Computed properties of TiNbRh6In4 (Cmmm)

This crystal was built from TiRh3In2 (P4/mmm) by replacing 50% of the Ti by Nb in an ordered pattern, then rearranging the Nb and Ti atoms into a pattern of space group Cmmm.

We optimised the atoms and lattice with plane-wave r2SCAN in our DFT code, keeping the symmetry. We then ran the hybrid HISS+SOC (our DFT code) on the result. For comparison we relaxed it with the hybrid HSE06 (our DFT code) and PBEsol (our DFT code).

Computing times, on virtual CPUs of a shared AMD EPYC server
Method | k-points | One run
r2SCAN (our DFT code) | 5×5×10 | 1.7 min on 1 CPU
r2SCAN (VASP) | 5×5×10 | not given
PBEsol (our DFT code) | 5×5×10 | 68 s on 1 CPU
r2SCAN+SOC (our DFT code) | 5×5×10 | 3.2 min on 4 CPUs
HISS+SOC (our DFT code) | 5×5×10 | 9.5 min on 16 CPUs
HSE06 (our DFT code) | 5×5×10 | 2.6 min on 12 CPUs
One run is the wall time to compute the 12-atom cell from scratch, at fixed geometry with those k-points, plus any analysis of its bands, orbitals and charges, which differs between methods.

HSE06 tends to make a metal's bands too wide and its moments too large, so a GGA is often nearer to measurement. HISS+SOC tends to make a metal's bands too wide and its moments too large, so a GGA is often nearer to measurement. HISS is a doubly range-separated hybrid on PBE, with exact exchange only at middle range. The density of states is a broadened average over interpolated bands, and can be 20% or more from the value at the Fermi level itself.

The crystal is orthorhombic (Cmmm). Its primitive cell in extended XYZ format, in Å:
12
Lattice="0 3.1418 10.0864 0 3.1418 -10.0864 -3.077 0 0" pbc="T T T"
Nb 0 0 0
Ti 0 3.142 0
Rh -1.538 1.571 -5.043
Rh -1.538 1.571 5.043
Rh -1.538 4.675 1.496
Rh -1.538 1.609 1.496
Rh -1.538 1.609 -1.496
Rh -1.538 4.675 -1.496
In 0 3.142 -6.762
In 0 3.142 3.346
In 0 3.142 -3.346
In 0 3.142 6.762

At 0 K, the machine-learned potential PET-MAD-S 1.6 finds no imaginary vibration in a supercell of 48 atoms.

Method | Formation energy (eV/atom) | Volume per atom (Å³) | Density of states within 0.4 eV of E_F (states/eV per atom) | Highest phonon at Γ (cm⁻¹)
r2SCAN | −0.561 | 16.25 | 0.63 | n/a
HSE06 | −0.708 | 16.20 | 0.39 | n/a
PBEsol | −0.485 | 15.95 | 0.68 | 299
HISS+SOC | n/a | n/a | 0.38 | n/a

It has no band gap in r2SCAN. It has none in HISS+SOC or HSE06 either.